Relaxed structures: In3GaSe3S

Hydrostatic pressure was applied to In3GaSe3S. The atoms and the lattice relaxed at each pressure.

In3GaSe3S (R3m), relaxed in LDA (CP2K):
{"group": "R3m", "cell": {"a": 3.877, "c": 48.416}, "sites": [["Ga", "3a", 0, 0, 0.4993], ["In", "3a", 0, 0, 0.0018], ["In", "3a", 0, 0, 0.4459], ["In", "3a", 0, 0, 0.945], ["S", "3a", 0, 0, 0.6923], ["Se", "3a", 0, 0, 0.0852], ["Se", "3a", 0, 0, 0.1888], ["Se", "3a", 0, 0, 0.5842]]}

In3GaSe3S (R3m), at 1 GPa, relaxed in r2SCAN+D3(BJ) (our DFT code):
{"group": "R3m", "cell": {"a": 3.889, "c": 48.701}, "sites": [["Ga", "3a", 0, 0, 0.5006], ["In", "3a", 0, 0, 0.0552], ["In", "3a", 0, 0, 0.554], ["In", "3a", 0, 0, 0.9983], ["S", "3a", 0, 0, 0.3081], ["Se", "3a", 0, 0, 0.4158], ["Se", "3a", 0, 0, 0.8115], ["Se", "3a", 0, 0, 0.9145]]}

In3GaSe3S (R3m), at 1 GPa, relaxed in rVV10 (our DFT code):
{"group": "R3m", "cell": {"a": 3.977, "c": 48.482}, "sites": [["Ga", "3a", 0, 0, 0.5], ["In", "3a", 0, 0, 0.0557], ["In", "3a", 0, 0, 0.5546], ["In", "3a", 0, 0, 0.9976], ["S", "3a", 0, 0, 0.3071], ["Se", "3a", 0, 0, 0.4168], ["Se", "3a", 0, 0, 0.8102], ["Se", "3a", 0, 0, 0.9156]]}

In3GaSe3S (R3m), at 1 GPa, relaxed in HSE06+D3(BJ) (our DFT code):
{"group": "R3m", "cell": {"a": 3.854, "c": 47.61}, "sites": [["Ga", "3a", 0, 0, 0.4999], ["In", "3a", 0, 0, 0.0022], ["In", "3a", 0, 0, 0.4456], ["In", "3a", 0, 0, 0.9444], ["S", "3a", 0, 0, 0.6928], ["Se", "3a", 0, 0, 0.0845], ["Se", "3a", 0, 0, 0.1896], ["Se", "3a", 0, 0, 0.5832]]}

In3GaSe3S (R3m), at 1 GPa, relaxed in LDA (CP2K):
{"group": "R3m", "cell": {"a": 3.854, "c": 47.56}, "sites": [["Ga", "3a", 0, 0, 0.5003], ["In", "3a", 0, 0, 0.0554], ["In", "3a", 0, 0, 0.5544], ["In", "3a", 0, 0, 0.9979], ["S", "3a", 0, 0, 0.3068], ["Se", "3a", 0, 0, 0.4169], ["Se", "3a", 0, 0, 0.8103], ["Se", "3a", 0, 0, 0.9157]]}

In3GaSe3S (R3m), at 2 GPa, relaxed in r2SCAN+D3(BJ) (our DFT code):
{"group": "R3m", "cell": {"a": 3.866, "c": 48.03}, "sites": [["Ga", "3a", 0, 0, 0.5003], ["In", "3a", 0, 0, 0.0554], ["In", "3a", 0, 0, 0.5541], ["In", "3a", 0, 0, 0.998], ["S", "3a", 0, 0, 0.3074], ["Se", "3a", 0, 0, 0.4165], ["Se", "3a", 0, 0, 0.8108], ["Se", "3a", 0, 0, 0.9151]]}

In3GaSe3S (R3m), at 2 GPa, relaxed in rVV10 (our DFT code):
{"group": "R3m", "cell": {"a": 3.948, "c": 47.94}, "sites": [["Ga", "3a", 0, 0, 0.5001], ["In", "3a", 0, 0, 0.0025], ["In", "3a", 0, 0, 0.4453], ["In", "3a", 0, 0, 0.9442], ["S", "3a", 0, 0, 0.6935], ["Se", "3a", 0, 0, 0.0838], ["Se", "3a", 0, 0, 0.1903], ["Se", "3a", 0, 0, 0.5826]]}

In3GaSe3S (R3m), at 2 GPa, relaxed in HSE06+D3(BJ) (our DFT code):
{"group": "R3m", "cell": {"a": 3.832, "c": 47.102}, "sites": [["Ga", "3a", 0, 0, 0.4999], ["In", "3a", 0, 0, 0.0557], ["In", "3a", 0, 0, 0.5545], ["In", "3a", 0, 0, 0.9976], ["S", "3a", 0, 0, 0.3066], ["Se", "3a", 0, 0, 0.4174], ["Se", "3a", 0, 0, 0.8099], ["Se", "3a", 0, 0, 0.9161]]}

In3GaSe3S (R3m), at 2 GPa, relaxed in LDA (CP2K):
{"group": "R3m", "cell": {"a": 3.832, "c": 46.971}, "sites": [["Ga", "3a", 0, 0, 0.5], ["In", "3a", 0, 0, 0.0023], ["In", "3a", 0, 0, 0.4455], ["In", "3a", 0, 0, 0.9443], ["S", "3a", 0, 0, 0.6938], ["Se", "3a", 0, 0, 0.0837], ["Se", "3a", 0, 0, 0.1903], ["Se", "3a", 0, 0, 0.5824]]}

In3GaSe3S (R3m), at 3 GPa, relaxed in r2SCAN+D3(BJ) (our DFT code):
{"group": "R3m", "cell": {"a": 3.844, "c": 47.528}, "sites": [["Ga", "3a", 0, 0, 0.4999], ["In", "3a", 0, 0, 0.0021], ["In", "3a", 0, 0, 0.4457], ["In", "3a", 0, 0, 0.9444], ["S", "3a", 0, 0, 0.6932], ["Se", "3a", 0, 0, 0.0843], ["Se", "3a", 0, 0, 0.1897], ["Se", "3a", 0, 0, 0.5829]]}

In3GaSe3S (R3m), at 3 GPa, relaxed in rVV10 (our DFT code):
{"group": "R3m", "cell": {"a": 3.922, "c": 47.511}, "sites": [["Ga", "3a", 0, 0, 0.4997], ["In", "3a", 0, 0, 0.056], ["In", "3a", 0, 0, 0.5548], ["In", "3a", 0, 0, 0.9974], ["S", "3a", 0, 0, 0.306], ["Se", "3a", 0, 0, 0.4179], ["Se", "3a", 0, 0, 0.8093], ["Se", "3a", 0, 0, 0.9166]]}

In3GaSe3S (R3m), at 3 GPa, relaxed in HSE06+D3(BJ) (our DFT code):
{"group": "R3m", "cell": {"a": 3.81, "c": 46.705}, "sites": [["Ga", "3a", 0, 0, 0.5003], ["In", "3a", 0, 0, 0.0025], ["In", "3a", 0, 0, 0.4454], ["In", "3a", 0, 0, 0.9441], ["S", "3a", 0, 0, 0.6938], ["Se", "3a", 0, 0, 0.0835], ["Se", "3a", 0, 0, 0.1905], ["Se", "3a", 0, 0, 0.5821]]}

In3GaSe3S (R3m), at 3 GPa, relaxed in LDA (CP2K):
{"group": "R3m", "cell": {"a": 3.811, "c": 46.534}, "sites": [["Ga", "3a", 0, 0, 0.4998], ["In", "3a", 0, 0, 0.0558], ["In", "3a", 0, 0, 0.5546], ["In", "3a", 0, 0, 0.9976], ["S", "3a", 0, 0, 0.3057], ["Se", "3a", 0, 0, 0.4181], ["Se", "3a", 0, 0, 0.8092], ["Se", "3a", 0, 0, 0.9168]]}
